Relaxed structures: HfTi3Si4

Biaxial strain was applied to HfTi3Si4 in the (001) plane. Positive strain is tensile. Indices refer to the conventional cell of the ordered crystal (Pm). The atoms and the rest of the lattice relaxed, so that the only stress is the imposed one.

HfTi3Si4 (Pm), -1% biaxial strain in the (001) plane, relaxed in PBEsol (VASP):
{"group": "Pm", "cell": {"a": 4.985, "b": 3.617, "c": 6.623, "beta": 90.52}, "sites": [["Hf", "1b", 0.1304, 0.5, 0.1782], ["Si", "1a", 0.1465, 0, 0.4682], ["Si", "1a", 0.359, 0, 0.9455], ["Si", "1b", 0.6445, 0.5, 0.0388], ["Si", "1b", 0.8489, 0.5, 0.5474], ["Ti", "1a", 0.6271, 0, 0.3224], ["Ti", "1a", 0.8719, 0, 0.8223], ["Ti", "1b", 0.3718, 0.5, 0.6773]]}

HfTi3Si4 (Pm), -0.5% biaxial strain in the (001) plane, relaxed in PBEsol (VASP):
{"group": "Pm", "cell": {"a": 5.01, "b": 3.636, "c": 6.593, "beta": 90.53}, "sites": [["Hf", "1b", 0.1303, 0.5, 0.1772], ["Si", "1a", 0.1458, 0, 0.468], ["Si", "1a", 0.3596, 0, 0.9453], ["Si", "1b", 0.644, 0.5, 0.0391], ["Si", "1b", 0.8494, 0.5, 0.5477], ["Ti", "1a", 0.627, 0, 0.3232], ["Ti", "1a", 0.8719, 0, 0.8231], ["Ti", "1b", 0.3719, 0.5, 0.6764]]}

HfTi3Si4 (Pm), +0.5% biaxial strain in the (001) plane, relaxed in PBEsol (VASP):
{"group": "Pm", "cell": {"a": 5.061, "b": 3.672, "c": 6.536, "beta": 90.56}, "sites": [["Hf", "1b", 0.1302, 0.5, 0.1755], ["Si", "1a", 0.1445, 0, 0.4676], ["Si", "1a", 0.3609, 0, 0.945], ["Si", "1b", 0.6431, 0.5, 0.0399], ["Si", "1b", 0.8504, 0.5, 0.5481], ["Ti", "1a", 0.6269, 0, 0.3246], ["Ti", "1a", 0.8718, 0, 0.8246], ["Ti", "1b", 0.3723, 0.5, 0.6747]]}

HfTi3Si4 (Pm), +1% biaxial strain in the (001) plane, relaxed in PBEsol (VASP):
{"group": "Pm", "cell": {"a": 5.086, "b": 3.69, "c": 6.508, "beta": 90.57}, "sites": [["Hf", "1b", 0.1302, 0.5, 0.1746], ["Si", "1a", 0.1439, 0, 0.4675], ["Si", "1a", 0.3614, 0, 0.9449], ["Si", "1b", 0.6427, 0.5, 0.0402], ["Si", "1b", 0.8508, 0.5, 0.5483], ["Ti", "1a", 0.6269, 0, 0.3253], ["Ti", "1a", 0.8717, 0, 0.8253], ["Ti", "1b", 0.3724, 0.5, 0.6739]]}

HfTi3Si4 (Pm), +1% biaxial strain in the (001) plane, other dimensions held, relaxed in PBEsol (VASP):
{"group": "Pm", "cell": {"a": 5.086, "b": 3.69, "c": 6.564, "beta": 90.55}, "sites": [["Hf", "1b", 0.1302, 0.5, 0.1754], ["Si", "1a", 0.1445, 0, 0.4674], ["Si", "1a", 0.3609, 0, 0.9452], ["Si", "1b", 0.643, 0.5, 0.04], ["Si", "1b", 0.8505, 0.5, 0.5481], ["Ti", "1a", 0.627, 0, 0.3246], ["Ti", "1a", 0.8718, 0, 0.8245], ["Ti", "1b", 0.3722, 0.5, 0.6748]]}
